Computed properties of TiNi4Zn2Ge (Immm)

This crystal was modelled from HfRu4Zn2Ge (P4/mmm) by replacing Ru by Ni, then replacing Hf by Ti, then rearranging the Zn and Ti atoms into a pattern of space group Immm.

Method
We optimised the atoms and lattice with plane-wave r2SCAN in our DFT code, keeping the symmetry. We then ran the hybrid HSE06 (our DFT code) on the result. For comparison we relaxed it with PBEsol (our DFT code).

Computing times, on virtual CPUs of a shared AMD EPYC server
Method | k-points | One run
r2SCAN (our DFT code) | 6×6×6 | 2.2 min on 1 CPU
r2SCAN (VASP) | 6×6×6 | not given
PBEsol (our DFT code) | 6×6×6 | 81 s on 1 CPU
TM (VASP) | 6×6×6 | not given
r2SCAN+rVV10 (our DFT code) | 6×6×6 | 75 s on 1 CPU
HSE06 (our DFT code) | 6×6×6 | 90 s on 12 CPUs
One run is the wall time to compute the 16-atom cell from scratch, at fixed geometry with those k-points, plus any analysis of its bands, orbitals and charges, which differs between methods.

The properties listed below are for a state with no moment on Ni. HSE06 tends to make a metal's bands too wide and its moments too large, so a GGA is often nearer to measurement. The density of states is a broadened average over interpolated bands, and can be 20% or more from the value at the Fermi level itself.

Structure
The crystal is orthorhombic (Immm). Its primitive cell in fractional coordinates:
a, b, c = 5.813, 5.996, 6.968 Å; α, β, γ = 115.48°, 114.65°, 90°
Zn 0.2444 0.2444 0.4887
Zn 0.7556 0.7556 0.5113
Zn 0 0.5 0
Zn 0 0 0
Ti 0.5 0 0
Ti 0.5 0.5 0
Ge 0.2524 0.7524 0.5048
Ge 0.7476 0.2476 0.4952
Ni 0.386 0.8716 0.2544
Ni 0.8683 0.3827 0.2544
Ni 0.614 0.1284 0.7456
Ni 0.1317 0.6173 0.7456
Ni 0.8683 0.8716 0.2544
Ni 0.386 0.3827 0.2544
Ni 0.1317 0.1284 0.7456
Ni 0.614 0.6173 0.7456

Properties
Property | r2SCAN | HSE06 | PBEsol
Formation energy (eV/atom) | −0.300 | n/a | −0.345
Volume per atom (Å³) | 12.15 | n/a | 12.02
Bulk modulus (GPa) | n/a | n/a | 173
Density of states within 0.4 eV of E_F (states/eV per atom) | 0.51 | 0.32 | 0.55

It has no band gap in r2SCAN. It has none in HSE06 either. The machine-learned potential MACE-MPA-0 has no result, as it relaxes the crystal to another structure.

Stability
At 0 K, PBEsol finds no imaginary vibration at the zone centre. In r2SCAN another ordering, of space group P4/mmm, lies 40 meV/atom lower.